Relaxed structures: GaSe

Biaxial strain was applied to GaSe in the (0001) plane. Positive strain is tensile. The atoms and the rest of the lattice relaxed, so that the only stress is the imposed one.

GaSe (P63/mmc), +0.8% biaxial strain in the (0001) plane, relaxed in PBE+D3(BJ) (VASP):
{"group": "P6_3/mmc", "cell": {"a": 3.8, "c": 15.872}, "sites": [["Ga", "4f", "1/3", "2/3", 0.173], ["Se", "4f", "1/3", "2/3", 0.5995]]}

GaSe (P63/mmc), +1.6% biaxial strain in the (0001) plane, relaxed in PBE+D3(BJ) (VASP):
{"group": "P6_3/mmc", "cell": {"a": 3.83, "c": 15.798}, "sites": [["Ga", "4f", "1/3", "2/3", 0.1726], ["Se", "4f", "1/3", "2/3", 0.5996]]}

GaSe (P63/mmc), +2.4% biaxial strain in the (0001) plane, other dimensions held, relaxed in PBE+D3(BJ) (VASP):
{"group": "P6_3/mmc", "cell": {"a": 3.86, "c": 15.94}, "sites": [["Ga", "4f", "1/3", "2/3", 0.1731], ["Se", "4f", "1/3", "2/3", 0.6014]]}
